Relaxed structures: Sr2PbSnO6

One point defect at a time was put into Sr2PbSnO6: O vacancy (site 1 of 3); Sn vacancy; Pb-on-Sn antisite. The perfect cell has 40 atoms. Its lattice was held, and the atoms relaxed.

A neutral O vacancy (site 1 of 3) in Sr2PbSnO6 (P21/c), 40-atom cell, relaxed in r2SCAN:
39
Lattice="5.8002 -5.8708 0.0004 -5.8002 -5.8708 -0.0004 5.7893 0 -8.2255" pbc="T T T"
Sn 2.865 -8.787 -8.166
Sn 2.954 -2.926 -8.076
O 7.022 -9.874 -7.988
O 7.615 -7.109 -8.026
O 1.705 -7.107 -7.869
O 7.006 -4.124 -7.885
O 5.331 -6.107 -6.164
O -0.516 -5.986 -6.182
O 3.527 -3.194 -6.2
O 3.211 -8.864 -6.139
Sr 5.678 -8.649 -6.097
Sr 2.883 -5.752 -6.099
Sr 8.609 -5.539 -6.115
Sr 5.985 -2.671 -6.086
O 7.526 -7.077 -4.456
O 1.591 -7.007 -4.485
O 6.914 -4.292 -4.537
O 1.172 -4.18 -4.479
Sn -0.009 -5.881 -4.132
Sn 5.813 -5.896 -4.115
Pb 2.912 -2.958 -4.132
Pb 2.806 -8.816 -3.788
O -1.142 -7.603 -3.76
O 4.723 -7.532 -3.793
O -1.621 -4.752 -3.842
O 4.134 -4.7 -3.734
Sr -2.81 -6.187 -2.105
O 0.469 -5.771 -2.093
O 6.33 -5.663 -2.091
Sr -0.007 -3.191 -2.107
Sr -0.178 -9.062 -2.011
Sr 2.943 -5.97 -2.008
O 2.469 -2.86 -1.973
O 4.471 -7.592 -0.548
O -1.771 -4.532 -0.533
O -1.287 -7.581 -0.346
O 4.097 -4.549 -0.321
Pb -0.017 -5.864 -0.006
Pb 5.807 -5.867 -0.02

A neutral O vacancy (site 1 of 3) in Sr2PbSnO6 (P21/c), 40-atom cell, relaxed in PBEsol:
39
Lattice="5.7825 -5.8817 0.0001 -5.7825 -5.8817 -0.0001 5.772 0 -8.2099" pbc="T T T"
Sn 2.852 -8.801 -8.156
Sn 2.946 -2.931 -8.059
O 6.97 -9.864 -7.959
O 7.613 -7.097 -7.992
O 1.719 -7.106 -7.82
O 6.963 -4.111 -7.846
O -0.547 -6.021 -6.169
O 3.553 -3.235 -6.189
O 3.219 -8.895 -6.12
Sr 5.662 -8.647 -6.085
O 5.285 -6.149 -6.147
Sr 2.871 -5.744 -6.08
Sr 8.576 -5.531 -6.107
Sr 5.977 -2.657 -6.066
O 6.886 -4.293 -4.552
O 7.523 -7.073 -4.467
O 1.602 -7.011 -4.482
O 1.153 -4.179 -4.493
Sn -0.01 -5.894 -4.124
Sn 5.798 -5.908 -4.103
Pb 2.904 -2.963 -4.127
Pb 2.802 -8.836 -3.796
O 4.721 -7.562 -3.769
O -1.635 -4.774 -3.824
O -1.118 -7.633 -3.732
O 4.109 -4.721 -3.699
Sr -2.794 -6.216 -2.104
O 0.493 -5.762 -2.089
O 6.346 -5.648 -2.088
Sr -0.017 -3.22 -2.103
Sr -0.184 -9.1 -2.004
Sr 2.938 -6.003 -2
O 2.424 -2.842 -1.972
O 4.464 -7.612 -0.577
O -1.778 -4.548 -0.559
O -1.274 -7.606 -0.37
O 4.071 -4.564 -0.349
Pb -0.021 -5.872 -0.002
Pb 5.791 -5.88 -0.02

A neutral O vacancy (site 1 of 3) in Sr2PbSnO6 (P21/c), 40-atom cell, relaxed in r2SCAN+rVV10:
39
Lattice="5.7821 -5.8496 0.0002 -5.7821 -5.8496 -0.0002 5.7714 0 -8.2" pbc="T T T"
Sn 2.858 -8.756 -8.139
Sn 2.943 -2.915 -8.058
O 6.995 -9.84 -7.963
O 7.59 -7.078 -7.999
O 1.704 -7.078 -7.855
O 6.981 -4.107 -7.865
O -0.513 -5.961 -6.16
O 3.52 -3.182 -6.183
O 3.192 -8.822 -6.115
Sr 5.653 -8.623 -6.078
O 5.319 -6.08 -6.142
Sr 2.877 -5.738 -6.083
Sr 8.582 -5.517 -6.095
Sr 5.969 -2.663 -6.067
O 1.591 -6.986 -4.467
O 6.898 -4.271 -4.516
O 1.167 -4.167 -4.464
O 7.501 -7.05 -4.441
Sn -0.01 -5.86 -4.12
Sn 5.794 -5.876 -4.102
Pb 2.904 -2.948 -4.124
O -1.138 -7.575 -3.751
O 4.702 -7.512 -3.784
O -1.622 -4.729 -3.834
Pb 2.792 -8.783 -3.747
O 4.121 -4.686 -3.727
Sr -2.803 -6.166 -2.1
O 0.464 -5.757 -2.089
O 6.309 -5.648 -2.087
Sr -0.001 -3.175 -2.103
Sr -0.172 -9.025 -2.007
Sr 2.93 -5.939 -2.002
O 2.469 -2.863 -1.97
O 4.462 -7.564 -0.548
O -1.764 -4.52 -0.535
O -1.279 -7.555 -0.343
O 4.085 -4.536 -0.314
Pb -0.018 -5.841 -0.006
Pb 5.788 -5.848 -0.021

A neutral Sn vacancy in Sr2PbSnO6 (P21/c), 40-atom cell, spin-polarized, relaxed in r2SCAN:
{"group": "P-1", "cell": {"a": 8.253, "b": 8.253, "c": 10.059, "alpha": 113.86, "beta": 113.86, "gamma": 90.69}, "sites": [["O", "2i", 0.0167, 0.7436, 0.9649], ["O", "2i", 0.0261, 0.2236, 0.5453], ["O", "2i", 0.1076, 0.0713, 0.2644], ["O", "2i", 0.1166, 0.6653, 0.2687], ["O", "2i", 0.1857, 0.4701, 0.4597], ["O", "2i", 0.2496, 0.4704, 0.9927], ["O", "2i", 0.2936, 0.0722, 0.0642], ["O", "2i", 0.2961, 0.8515, 0.7673], ["O", "2i", 0.3298, 0.0388, 0.5594], ["O", "2i", 0.3969, 0.4336, 0.743], ["O", "2i", 0.4837, 0.2879, 0.4709], ["O", "2i", 0.4911, 0.7845, 0.0521], ["Pb", "1a", 0, 0, 0], ["Pb", "1e", 0.5, 0.5, 0], ["Pb", "2i", 0.264, 0.7642, 0.5307], ["Sn", "1d", 0.5, 0, 0], ["Sn", "2i", 0.2554, 0.2503, 0.5031], ["Sr", "2i", 0.1265, 0.5855, 0.7594], ["Sr", "2i", 0.1431, 0.1361, 0.7721], ["Sr", "2i", 0.3265, 0.4015, 0.2462], ["Sr", "2i", 0.3317, 0.8569, 0.2308]]}

A neutral Sn vacancy in Sr2PbSnO6 (P21/c), 40-atom cell, spin-polarized, relaxed in PBEsol:
{"group": "P-1", "cell": {"a": 8.248, "b": 8.248, "c": 10.036, "alpha": 113.78, "beta": 113.78, "gamma": 90.97}, "sites": [["O", "2i", 0.0174, 0.7417, 0.9612], ["O", "2i", 0.0291, 0.2191, 0.5428], ["O", "2i", 0.1096, 0.0629, 0.2643], ["O", "2i", 0.127, 0.664, 0.272], ["O", "2i", 0.1829, 0.4684, 0.4591], ["O", "2i", 0.2457, 0.4666, 0.9866], ["O", "2i", 0.2899, 0.8513, 0.7665], ["O", "2i", 0.2949, 0.076, 0.0651], ["O", "2i", 0.3373, 0.0436, 0.5678], ["O", "2i", 0.3998, 0.4375, 0.7427], ["O", "2i", 0.4824, 0.2926, 0.4679], ["O", "2i", 0.4891, 0.7848, 0.0529], ["Pb", "1a", 0, 0, 0], ["Pb", "1e", 0.5, 0.5, 0], ["Pb", "2i", 0.2638, 0.7654, 0.5307], ["Sn", "1d", 0.5, 0, 0], ["Sn", "2i", 0.2577, 0.2486, 0.5023], ["Sr", "2i", 0.1256, 0.5804, 0.7568], ["Sr", "2i", 0.1433, 0.1349, 0.7698], ["Sr", "2i", 0.3224, 0.4035, 0.2457], ["Sr", "2i", 0.3251, 0.8498, 0.2242]]}

A neutral Sn vacancy in Sr2PbSnO6 (P21/c), 40-atom cell, spin-polarized, relaxed in r2SCAN+rVV10:
{"group": "P-1", "cell": {"a": 8.225, "b": 8.225, "c": 10.027, "alpha": 113.87, "beta": 113.87, "gamma": 90.67}, "sites": [["O", "2i", 0.0158, 0.7429, 0.9669], ["O", "2i", 0.0263, 0.2236, 0.5459], ["O", "2i", 0.1062, 0.0731, 0.2638], ["O", "2i", 0.1162, 0.6641, 0.2666], ["O", "2i", 0.185, 0.4709, 0.4597], ["O", "2i", 0.2488, 0.472, 0.9939], ["O", "2i", 0.2943, 0.0716, 0.0659], ["O", "2i", 0.2951, 0.8517, 0.7676], ["O", "2i", 0.3296, 0.0375, 0.5574], ["O", "2i", 0.3967, 0.4341, 0.7433], ["O", "2i", 0.4835, 0.2877, 0.4707], ["O", "2i", 0.4925, 0.7845, 0.0531], ["Pb", "1a", 0, 0, 0], ["Pb", "1e", 0.5, 0.5, 0], ["Pb", "2i", 0.2634, 0.7642, 0.5306], ["Sn", "1d", 0.5, 0, 0], ["Sn", "2i", 0.2547, 0.2507, 0.5032], ["Sr", "2i", 0.1265, 0.5867, 0.761], ["Sr", "2i", 0.1424, 0.1373, 0.7735], ["Sr", "2i", 0.3267, 0.4018, 0.2464], ["Sr", "2i", 0.3326, 0.8585, 0.2325]]}

A neutral Pb-on-Sn antisite in Sr2PbSnO6 (P21/c), 40-atom cell, relaxed in r2SCAN:
{"group": "P-1", "cell": {"a": 8.253, "b": 8.253, "c": 10.059, "alpha": 113.86, "beta": 113.86, "gamma": 90.69}, "sites": [["O", "2i", 0.0208, 0.7264, 0.949], ["O", "2i", 0.026, 0.2304, 0.5423], ["O", "2i", 0.0998, 0.0701, 0.2569], ["O", "2i", 0.1856, 0.4703, 0.4558], ["O", "2i", 0.1903, 0.6563, 0.2508], ["O", "2i", 0.2238, 0.4275, 0.9482], ["O", "2i", 0.2796, 0.0668, 0.0431], ["O", "2i", 0.3141, 0.0309, 0.5474], ["O", "2i", 0.3262, 0.8489, 0.7561], ["O", "2i", 0.4018, 0.4257, 0.7425], ["O", "2i", 0.4701, 0.2673, 0.4532], ["O", "2i", 0.4755, 0.7767, 0.041], ["Pb", "1a", 0, 0, 0], ["Pb", "1c", 0, 0.5, 0], ["Pb", "1e", 0.5, 0.5, 0], ["Pb", "2i", 0.2515, 0.75, 0.5008], ["Sn", "1d", 0.5, 0, 0], ["Sn", "2i", 0.2498, 0.2491, 0.4995], ["Sr", "2i", 0.1427, 0.5989, 0.746], ["Sr", "2i", 0.1511, 0.105, 0.7467], ["Sr", "2i", 0.3524, 0.3896, 0.2507], ["Sr", "2i", 0.3624, 0.9045, 0.2507]]}

A neutral Pb-on-Sn antisite in Sr2PbSnO6 (P21/c), 40-atom cell, relaxed in PBEsol:
{"group": "P-1", "cell": {"a": 8.248, "b": 8.248, "c": 10.036, "alpha": 113.78, "beta": 113.78, "gamma": 90.97}, "sites": [["O", "2i", 0.0204, 0.7247, 0.9452], ["O", "2i", 0.0272, 0.229, 0.5452], ["O", "2i", 0.0991, 0.0646, 0.2569], ["O", "2i", 0.1814, 0.4683, 0.4526], ["O", "2i", 0.1962, 0.6568, 0.2507], ["O", "2i", 0.2216, 0.4241, 0.9443], ["O", "2i", 0.2816, 0.0704, 0.0466], ["O", "2i", 0.318, 0.033, 0.551], ["O", "2i", 0.3209, 0.8481, 0.7561], ["O", "2i", 0.4025, 0.4311, 0.7424], ["O", "2i", 0.4688, 0.2681, 0.4502], ["O", "2i", 0.4748, 0.7779, 0.0439], ["Pb", "1a", 0, 0, 0], ["Pb", "1c", 0, 0.5, 0], ["Pb", "1e", 0.5, 0.5, 0], ["Pb", "2i", 0.2513, 0.7499, 0.5005], ["Sn", "1d", 0.5, 0, 0], ["Sn", "2i", 0.2498, 0.249, 0.4995], ["Sr", "2i", 0.144, 0.5959, 0.746], ["Sr", "2i", 0.154, 0.1037, 0.7466], ["Sr", "2i", 0.3494, 0.3907, 0.2508], ["Sr", "2i", 0.3613, 0.9075, 0.2506]]}

A neutral Pb-on-Sn antisite in Sr2PbSnO6 (P21/c), 40-atom cell, relaxed in r2SCAN+rVV10:
{"group": "P-1", "cell": {"a": 8.225, "b": 8.225, "c": 10.027, "alpha": 113.87, "beta": 113.87, "gamma": 90.67}, "sites": [["O", "2i", 0.0214, 0.7263, 0.9489], ["O", "2i", 0.026, 0.2301, 0.5424], ["O", "2i", 0.0994, 0.0702, 0.2568], ["O", "2i", 0.1851, 0.4703, 0.4557], ["O", "2i", 0.1903, 0.6567, 0.2507], ["O", "2i", 0.2237, 0.4269, 0.9481], ["O", "2i", 0.2793, 0.0672, 0.0428], ["O", "2i", 0.3144, 0.0307, 0.5473], ["O", "2i", 0.3265, 0.8485, 0.756], ["O", "2i", 0.4023, 0.4254, 0.7426], ["O", "2i", 0.4702, 0.2678, 0.4532], ["O", "2i", 0.475, 0.7765, 0.041], ["Pb", "1a", 0, 0, 0], ["Pb", "1c", 0, 0.5, 0], ["Pb", "1e", 0.5, 0.5, 0], ["Pb", "2i", 0.2515, 0.7499, 0.5007], ["Sn", "1d", 0.5, 0, 0], ["Sn", "2i", 0.2498, 0.249, 0.4995], ["Sr", "2i", 0.1428, 0.5989, 0.7461], ["Sr", "2i", 0.151, 0.1049, 0.7466], ["Sr", "2i", 0.3523, 0.3897, 0.2506], ["Sr", "2i", 0.3623, 0.9044, 0.2507]]}
